Relaxed structures: TiGeSi2O8

In TiGeSi2O8, one Ge atom in 4 was replaced by Al or Ga. All runs used one cell of 48 atoms, in which the atoms and the lattice relaxed.

TiGeSi2O8 (Pm), relaxed in PBEsol (VASP):
{"group": "Pm", "cell": {"a": 4.345, "b": 2.788, "c": 8.785, "beta": 90.11}, "sites": [["Ge", "1b", 0.5026, 0.5, 0.7367], ["O", "1a", 0.2944, 0, 0.6389], ["O", "1a", 0.3141, 0, 0.1706], ["O", "1a", 0.6944, 0, 0.3539], ["O", "1a", 0.6962, 0, 0.8367], ["O", "1b", 0.1936, 0.5, 0.4013], ["O", "1b", 0.2039, 0.5, 0.9029], ["O", "1b", 0.7814, 0.5, 0.1121], ["O", "1b", 0.8195, 0.5, 0.5852], ["Si", "1a", 0.0003, 0, 0.4928], ["Si", "1b", 0.499, 0.5, 0.2614], ["Ti", "1a", 0.0005, 0, 0.0076]]}

TiGeSi2O8 (Pm), relaxed in GAM (VASP):
{"group": "Pm", "cell": {"a": 4.402, "b": 2.799, "c": 8.904, "beta": 90.21}, "sites": [["Ge", "1b", 0.505, 0.5, 0.7349], ["O", "1a", 0.2958, 0, 0.6388], ["O", "1a", 0.3172, 0, 0.1726], ["O", "1a", 0.691, 0, 0.8352], ["O", "1a", 0.6934, 0, 0.3534], ["O", "1b", 0.193, 0.5, 0.4015], ["O", "1b", 0.1977, 0.5, 0.9054], ["O", "1b", 0.7801, 0.5, 0.1134], ["O", "1b", 0.8243, 0.5, 0.5826], ["Si", "1a", 0.0009, 0, 0.4913], ["Si", "1b", 0.5002, 0.5, 0.2614], ["Ti", "1a", 0.0013, 0, 0.0095]]}

Al substituting for Ge in TiGeSi2O8 (Pm), 1 in 4, relaxed in r2SCAN (VASP):
48
Lattice="-4.3355 5.5689 0.0075 -4.3355 -5.5689 0.0075 4.3205 0 8.7538" pbc="T T T"
Ti -4.384 -2.78 0.027
Ti -0.049 -0.004 0.019
Ti -4.325 0.01 0.056
Ti -4.325 2.774 0.056
O -5.284 -1.388 1.008
O -0.948 -1.396 1
O -5.289 1.392 1.003
O -0.947 1.392 1.004
O -2.974 -2.782 1.503
O -7.31 -0.002 1.51
O -2.962 0.001 1.505
O -2.962 2.783 1.505
Si -2.187 -4.177 2.282
Si -2.174 -1.398 2.293
Si -2.16 1.392 2.304
Si -2.174 4.182 2.293
O -1.325 -2.789 3.106
O -5.661 0.004 3.114
O -1.317 -0.004 3.115
O -1.317 2.788 3.115
O -3.498 -4.177 3.522
O -3.497 -1.383 3.522
O -3.486 1.392 3.516
O -3.497 4.168 3.522
Si -4.346 0.016 4.336
Si 0.015 -0.007 4.343
Si -4.346 2.769 4.336
Si -4.321 -2.778 4.351
O -0.786 -4.177 5.126
O -0.796 -1.403 5.129
O -0.797 1.392 5.131
O -0.796 4.188 5.129
O -3.077 -2.789 5.596
O -3.068 -0.001 5.6
O 1.258 0.004 5.589
O -3.068 2.785 5.6
Al -2.171 -4.177 6.441
Ge -2.178 -1.419 6.455
Ge -2.175 1.392 6.467
Ge -2.178 4.204 6.455
O -1.338 -2.788 7.339
O -1.334 -0.007 7.325
O 2.998 0.003 7.331
O -1.334 2.792 7.325
O -3.457 -1.391 7.911
O 0.878 -1.393 7.903
O -3.456 1.392 7.912
O 0.87 1.392 7.913

Al substituting for Ge in TiGeSi2O8 (Pm), 1 in 4, relaxed in PBEsol (VASP):
48
Lattice="-4.3441 5.5719 0.0095 -4.3441 -5.5719 0.0095 4.3251 0 8.7678" pbc="T T T"
Ti -4.392 -2.781 0.03
Ti -0.048 -0.005 0.02
Ti -4.333 0.011 0.06
Ti -4.333 2.775 0.06
O -5.293 -1.389 1.007
O -0.949 -1.397 0.997
O -5.298 1.393 1.002
O -0.947 1.393 1.001
O -2.986 -2.783 1.502
O -7.33 -0.003 1.511
O -2.973 0.002 1.504
O -2.973 2.784 1.504
Si -2.193 -4.179 2.282
Si -2.179 -1.399 2.293
Si -2.164 1.393 2.305
Si -2.179 4.185 2.293
O -1.332 -2.791 3.11
O -5.676 0.005 3.119
O -1.323 -0.004 3.119
O -1.323 2.79 3.119
O -3.508 -4.179 3.529
O -3.507 -1.383 3.528
O -3.495 1.393 3.522
O -3.507 4.169 3.528
Si -4.355 0.016 4.344
Si 0.013 -0.007 4.349
Si -4.355 2.77 4.344
Si -4.331 -2.779 4.359
O -0.789 -4.179 5.138
O -0.798 -1.404 5.139
O -0.798 1.393 5.14
O -0.798 4.19 5.139
O -3.084 -2.791 5.61
O -3.074 0 5.614
O 1.26 0.005 5.601
O -3.074 2.786 5.614
Al -2.176 -4.179 6.456
Ge -2.184 -1.42 6.472
Ge -2.178 1.393 6.483
Ge -2.184 4.206 6.472
O -1.337 -0.007 7.345
O 3.003 0.003 7.349
O -1.337 2.793 7.345
O -1.341 -2.789 7.358
O -3.471 -1.392 7.935
O 0.873 -1.394 7.926
O -3.47 1.393 7.936
O 0.864 1.393 7.934

Al substituting for Ge in TiGeSi2O8 (Pm), 1 in 4, relaxed in GAM (VASP):
48
Lattice="-4.3968 5.5968 0.015 -4.3968 -5.5968 0.015 4.3666 0 8.8725" pbc="T T T"
Ti -4.463 -2.794 0.031
Ti -0.067 -0.004 0.016
Ti -4.38 0.01 0.085
Ti -4.38 2.788 0.085
O -5.369 -1.398 1.033
O -0.972 -1.4 1.018
O -5.37 1.399 1.031
O -0.974 1.399 1.02
O -3.01 -2.797 1.545
O -3.001 0 1.548
O -3.001 2.798 1.548
O -7.406 -0.001 1.56
Si -2.221 -4.198 2.307
Si -2.203 -1.408 2.323
Si -2.185 1.399 2.343
Si -2.203 4.207 2.323
O -1.35 -2.801 3.147
O -5.746 0.003 3.162
O -1.344 -0.002 3.156
O -1.344 2.801 3.156
O -3.55 -4.198 3.584
O -3.552 -1.392 3.583
O -3.542 1.399 3.575
O -3.552 4.19 3.583
Si -4.375 -2.791 4.417
Si -4.411 0.016 4.392
Si 0.022 -0.008 4.402
Si -4.411 2.783 4.392
O -0.785 -4.198 5.179
O -0.791 -1.411 5.185
O -0.789 1.399 5.188
O -0.791 4.209 5.185
O -3.121 -2.806 5.684
O -3.116 0.001 5.688
O 1.276 0.007 5.669
O -3.116 2.797 5.688
Al -2.194 -4.198 6.51
Ge -2.212 -1.425 6.544
Ge -2.212 4.223 6.544
Ge -2.204 1.399 6.555
O -1.388 -2.806 7.436
O -1.384 -0.006 7.429
O 3.009 0.007 7.421
O -1.384 2.805 7.429
O 0.846 -1.399 8.043
O -3.55 -1.399 8.058
O -3.553 1.399 8.059
O 0.839 1.399 8.056

Ga substituting for Ge in TiGeSi2O8 (Pm), 1 in 4, relaxed in r2SCAN (VASP):
48
Lattice="-4.3442 5.5873 0.0084 -4.3442 -5.5873 0.0084 4.3273 0 8.7778" pbc="T T T"
Ti -4.381 -2.788 0.036
Ti -0.037 -0.006 0.028
Ti -4.344 0.007 0.071
Ti -4.344 2.787 0.071
O -5.294 -1.394 1.021
O -0.95 -1.399 1.013
O -5.308 1.397 1.017
O -0.949 1.397 1.004
O -2.981 -2.792 1.513
O -7.325 -0.002 1.522
O -2.966 -0.001 1.51
O -2.966 2.795 1.51
Si -2.192 -4.19 2.295
Si -2.178 -1.402 2.298
Si -2.162 1.397 2.302
Si -2.178 4.195 2.298
O -1.329 -2.796 3.113
O -5.673 0.003 3.121
O -1.319 -0.002 3.121
O -1.319 2.796 3.121
O -3.502 -4.19 3.541
O -3.508 -1.383 3.523
O -3.482 1.397 3.511
O -3.508 4.177 3.523
Si -4.346 0.013 4.334
Si 0.003 -0.012 4.347
Si -4.346 2.781 4.334
Si -4.341 -2.782 4.355
O -0.755 -4.19 5.108
O -0.805 -1.413 5.131
O -0.794 1.397 5.144
O -0.805 4.207 5.131
O -3.107 -2.747 5.603
O -3.071 0.004 5.611
O 1.237 -0.047 5.594
O -3.071 2.789 5.611
Ga -2.176 -4.19 6.455
Ge -2.186 -1.405 6.475
Ge -2.179 1.397 6.482
Ge -2.186 4.199 6.475
O -1.342 0.002 7.346
O -1.342 2.792 7.346
O -1.326 -2.74 7.38
O 3.019 -0.053 7.371
O -3.465 -1.4 7.947
O 0.879 -1.394 7.939
O -3.475 1.397 7.932
O 0.851 1.397 7.983

Ga substituting for Ge in TiGeSi2O8 (Pm), 1 in 4, relaxed in PBEsol (VASP):
48
Lattice="-4.3519 5.5887 0.0105 -4.3519 -5.5887 0.0105 4.3307 0 8.7906" pbc="T T T"
Ti -4.388 -2.789 0.039
Ti -0.037 -0.006 0.028
Ti -4.35 0.007 0.075
Ti -4.35 2.788 0.075
O -5.303 -1.395 1.02
O -0.951 -1.4 1.009
O -5.317 1.397 1.016
O -0.95 1.397 1.001
O -2.993 -2.792 1.512
O -7.344 -0.002 1.523
O -2.977 0 1.509
O -2.977 2.795 1.509
Si -2.197 -4.192 2.295
Si -2.182 -1.402 2.298
Si -2.167 1.397 2.302
Si -2.182 4.197 2.298
O -1.335 -2.797 3.116
O -5.687 0.003 3.127
O -1.325 -0.003 3.124
O -1.325 2.797 3.124
O -3.511 -4.192 3.547
O -3.516 -1.384 3.53
O -3.491 1.397 3.518
O -3.516 4.179 3.53
Si -4.356 0.013 4.342
Si -4.356 2.781 4.342
Si -4.35 -2.783 4.363
Si 0.002 -0.012 4.352
O -0.758 -4.192 5.12
O -0.807 -1.414 5.14
O -0.807 4.208 5.14
O -0.795 1.397 5.153
O -3.112 -2.751 5.618
O -3.078 0.004 5.624
O 1.24 -0.044 5.607
O -3.078 2.79 5.624
Ga -2.181 -4.192 6.471
Ge -2.191 -1.406 6.489
Ge -2.182 1.397 6.496
Ge -2.191 4.2 6.489
O -1.33 -2.744 7.397
O 3.022 -0.05 7.387
O -1.343 0.001 7.365
O -1.343 2.793 7.365
O -3.479 -1.4 7.97
O 0.873 -1.394 7.96
O -3.488 1.397 7.955
O 0.845 1.397 8.002

Ga substituting for Ge in TiGeSi2O8 (Pm), 1 in 4, relaxed in GAM (VASP):
48
Lattice="-4.407 5.6199 0.0168 -4.407 -5.6199 0.0168 4.3732 0 8.9028" pbc="T T T"
Ti -4.46 -2.804 0.044
Ti -0.053 -0.006 0.028
Ti -4.4 0.005 0.107
Ti -4.4 2.805 0.107
O -0.976 -1.408 1.036
O -0.978 1.405 1.025
O -5.383 -1.402 1.053
O -5.394 1.405 1.051
O -3.02 -2.809 1.558
O -7.427 -0.001 1.575
O -3.004 -0.003 1.554
O -3.004 2.813 1.554
Si -2.227 -4.215 2.321
Si -2.206 -1.414 2.329
Si -2.186 1.405 2.343
Si -2.206 4.224 2.329
O -1.356 -2.812 3.155
O -5.763 0.002 3.172
O -1.344 -0.002 3.165
O -1.344 2.812 3.165
O -3.554 -4.215 3.606
O -3.564 -1.39 3.585
O -3.534 1.405 3.569
O -3.564 4.2 3.585
Si -4.399 -2.795 4.421
Si -4.413 0.015 4.39
Si 0.008 -0.015 4.404
Si -4.413 2.795 4.39
O -0.801 -1.424 5.188
O -5.156 1.405 5.176
O -0.785 1.405 5.204
O -0.801 4.234 5.188
O -3.157 -2.757 5.692
O 1.25 -0.053 5.675
O -3.119 0.008 5.703
O -3.119 2.802 5.703
Ga -2.212 -4.215 6.541
Ge -2.215 -1.408 6.562
Ge -2.203 1.405 6.568
Ge -2.215 4.218 6.562
O -1.38 -2.75 7.49
O 3.027 -0.06 7.473
O -1.395 0.005 7.455
O -1.395 2.805 7.455
O -3.566 -1.41 8.109
O 0.841 -1.4 8.092
O -3.581 1.405 8.09
O 0.814 1.405 8.134
